Relaxed structures: K5AuO2Te

In K5AuO2Te, a fraction x of the K atoms was replaced by Rb. Every composition used one cell of 9 atoms with 5 of these sites, and the atoms and the lattice relaxed.

K5AuO2Te (P4/mmm), relaxed in PBEsol (our DFT code):
{"group": "P4/mmm", "cell": {"a": 5.348, "c": 9.159}, "sites": [["Au", "1b", 0, 0, 0.5], ["K", "1a", 0, 0, 0], ["K", "4i", 0, 0.5, 0.2602], ["O", "2g", 0, 0, 0.2824], ["Te", "1c", 0.5, 0.5, 0]]}

K5AuO2Te (P4/mmm), relaxed in PBEsol+D3(BJ) (VASP):
{"group": "P4/mmm", "cell": {"a": 5.242, "c": 9.068}, "sites": [["Au", "1b", 0, 0, 0.5], ["K", "1a", 0, 0, 0], ["K", "4i", 0, 0.5, 0.2603], ["O", "2g", 0, 0, 0.2809], ["Te", "1c", 0.5, 0.5, 0]]}

K5AuO2Te (P4/mmm), relaxed in OFR2 (VASP):
{"group": "P4/mmm", "cell": {"a": 5.328, "c": 9.161}, "sites": [["Au", "1b", 0, 0, 0.5], ["K", "1a", 0, 0, 0], ["K", "4i", 0, 0.5, 0.2598], ["O", "2g", 0, 0, 0.2813], ["Te", "1c", 0.5, 0.5, 0]]}

K5AuO2Te (P4/mmm), relaxed in r2SCANh (our DFT code):
{"group": "P4/mmm", "cell": {"a": 5.371, "c": 9.227}, "sites": [["Au", "1b", 0, 0, 0.5], ["K", "1a", 0, 0, 0], ["K", "4i", 0, 0.5, 0.2602], ["O", "2g", 0, 0, 0.2836], ["Te", "1c", 0.5, 0.5, 0]]}

K3Rb2AuO2Te (P-4m2), relaxed in PBEsol (our DFT code):
{"group": "P-4m2", "cell": {"a": 5.505, "c": 9.146}, "sites": [["Au", "1d", 0, 0, 0.5], ["K", "1a", 0, 0, 0], ["K", "2g", 0, 0.5, 0.7425], ["O", "2e", 0, 0, 0.2819], ["Rb", "2g", 0, 0.5, 0.2647], ["Te", "1b", 0.5, 0.5, 0]]}

K3Rb2AuO2Te (P-4m2), relaxed in r2SCAN (our DFT code):
{"group": "P-4m2", "cell": {"a": 5.546, "c": 9.226}, "sites": [["Au", "1d", 0, 0, 0.5], ["K", "1a", 0, 0, 0], ["K", "2g", 0, 0.5, 0.7421], ["O", "2e", 0, 0, 0.2827], ["Rb", "2g", 0, 0.5, 0.2658], ["Te", "1b", 0.5, 0.5, 0]]}

K3Rb2AuO2Te (P-4m2), relaxed in OFR2 (VASP):
{"group": "P-4m2", "cell": {"a": 5.487, "c": 9.163}, "sites": [["Au", "1d", 0, 0, 0.5], ["K", "1a", 0, 0, 0], ["K", "2g", 0, 0.5, 0.7426], ["O", "2e", 0, 0, 0.2811], ["Rb", "2g", 0, 0.5, 0.2643], ["Te", "1b", 0.5, 0.5, 0]]}

K2Rb3AuO2Te (Pmm2), relaxed in PBEsol (our DFT code):
{"group": "Pmm2", "cell": {"a": 5.516, "b": 5.625, "c": 9.148}, "sites": [["Au", "1a", 0, 0, 0.5019], ["K", "1a", 0, 0, 0.9995], ["K", "1c", 0.5, 0, 0.7424], ["O", "1a", 0, 0, 0.2836], ["O", "1a", 0, 0, 0.7198], ["Rb", "1b", 0, 0.5, 0.2628], ["Rb", "1b", 0, 0.5, 0.7339], ["Rb", "1c", 0.5, 0, 0.2611], ["Te", "1d", 0.5, 0.5, 0.9951]]}

K2Rb3AuO2Te (Pmm2), relaxed in r2SCAN (our DFT code):
{"group": "Pmm2", "cell": {"a": 5.557, "b": 5.671, "c": 9.23}, "sites": [["Au", "1a", 0, 0, 0.5021], ["K", "1a", 0, 0, 0.9995], ["K", "1c", 0.5, 0, 0.7422], ["O", "1a", 0, 0, 0.2846], ["O", "1a", 0, 0, 0.7192], ["Rb", "1b", 0, 0.5, 0.2639], ["Rb", "1b", 0, 0.5, 0.7324], ["Rb", "1c", 0.5, 0, 0.2616], ["Te", "1d", 0.5, 0.5, 0.9945]]}

K2Rb3AuO2Te (Pmm2), relaxed in PBEsol+D3(BJ) (VASP):
{"group": "Pmm2", "cell": {"a": 5.4, "b": 5.516, "c": 9.058}, "sites": [["Au", "1a", 0, 0, 0.5022], ["K", "1a", 0, 0, 0.9998], ["K", "1c", 0.5, 0, 0.7424], ["O", "1a", 0, 0, 0.2824], ["O", "1a", 0, 0, 0.7215], ["Rb", "1b", 0, 0.5, 0.264], ["Rb", "1b", 0, 0.5, 0.7323], ["Rb", "1c", 0.5, 0, 0.2605], ["Te", "1d", 0.5, 0.5, 0.9948]]}

K2Rb3AuO2Te (Pmm2), relaxed in OFR2 (VASP):
{"group": "Pmm2", "cell": {"a": 5.498, "b": 5.611, "c": 9.167}, "sites": [["Au", "1a", 0, 0, 0.5021], ["K", "1a", 0, 0, 0.9998], ["K", "1c", 0.5, 0, 0.7428], ["O", "1a", 0, 0, 0.283], ["O", "1a", 0, 0, 0.7207], ["Rb", "1b", 0, 0.5, 0.2629], ["Rb", "1b", 0, 0.5, 0.7338], ["Rb", "1c", 0.5, 0, 0.2602], ["Te", "1d", 0.5, 0.5, 0.9947]]}

K2Rb3AuO2Te (Pmm2), relaxed in r2SCANh (our DFT code):
{"group": "Pmm2", "cell": {"a": 5.545, "b": 5.658, "c": 9.225}, "sites": [["Au", "1a", 0, 0, 0.5021], ["K", "1a", 0, 0, 0.9994], ["K", "1c", 0.5, 0, 0.7427], ["O", "1a", 0, 0, 0.2852], ["O", "1a", 0, 0, 0.7186], ["Rb", "1b", 0, 0.5, 0.2634], ["Rb", "1b", 0, 0.5, 0.7329], ["Rb", "1c", 0.5, 0, 0.2611], ["Te", "1d", 0.5, 0.5, 0.9945]]}

KRb4AuO2Te (P4/mmm), relaxed in PBEsol (our DFT code):
{"group": "P4/mmm", "cell": {"a": 5.639, "c": 9.14}, "sites": [["Au", "1b", 0, 0, 0.5], ["K", "1a", 0, 0, 0], ["O", "2g", 0, 0, 0.2817], ["Rb", "4i", 0, 0.5, 0.2624], ["Te", "1c", 0.5, 0.5, 0]]}

KRb4AuO2Te (P4/mmm), relaxed in r2SCAN (our DFT code):
{"group": "P4/mmm", "cell": {"a": 5.686, "c": 9.225}, "sites": [["Au", "1b", 0, 0, 0.5], ["K", "1a", 0, 0, 0], ["O", "2g", 0, 0, 0.2825], ["Rb", "4i", 0, 0.5, 0.2634], ["Te", "1c", 0.5, 0.5, 0]]}

KRb4AuO2Te (P4/mmm), relaxed in OFR2 (VASP):
{"group": "P4/mmm", "cell": {"a": 5.625, "c": 9.164}, "sites": [["Au", "1b", 0, 0, 0.5], ["K", "1a", 0, 0, 0], ["O", "2g", 0, 0, 0.281], ["Rb", "4i", 0, 0.5, 0.2622], ["Te", "1c", 0.5, 0.5, 0]]}

Rb5AuO2Te (P4/mmm), relaxed in PBEsol (our DFT code):
{"group": "P4/mmm", "cell": {"a": 5.621, "c": 9.404}, "sites": [["Au", "1b", 0, 0, 0.5], ["O", "2g", 0, 0, 0.2879], ["Rb", "1a", 0, 0, 0], ["Rb", "4i", 0, 0.5, 0.2636], ["Te", "1c", 0.5, 0.5, 0]]}

Rb5AuO2Te (P4/mmm), relaxed in PBEsol+D3(BJ) (VASP):
{"group": "P4/mmm", "cell": {"a": 5.511, "c": 9.308}, "sites": [["Au", "1b", 0, 0, 0.5], ["O", "2g", 0, 0, 0.2864], ["Rb", "1a", 0, 0, 0], ["Rb", "4i", 0, 0.5, 0.2639], ["Te", "1c", 0.5, 0.5, 0]]}

Rb5AuO2Te (P4/mmm), relaxed in OFR2 (VASP):
{"group": "P4/mmm", "cell": {"a": 5.609, "c": 9.43}, "sites": [["Au", "1b", 0, 0, 0.5], ["O", "2g", 0, 0, 0.2873], ["Rb", "1a", 0, 0, 0], ["Rb", "4i", 0, 0.5, 0.2632], ["Te", "1c", 0.5, 0.5, 0]]}

Rb5AuO2Te (P4/mmm), relaxed in r2SCANh (our DFT code):
{"group": "P4/mmm", "cell": {"a": 5.656, "c": 9.496}, "sites": [["Au", "1b", 0, 0, 0.5], ["O", "2g", 0, 0, 0.2895], ["Rb", "1a", 0, 0, 0], ["Rb", "4i", 0, 0.5, 0.2639], ["Te", "1c", 0.5, 0.5, 0]]}
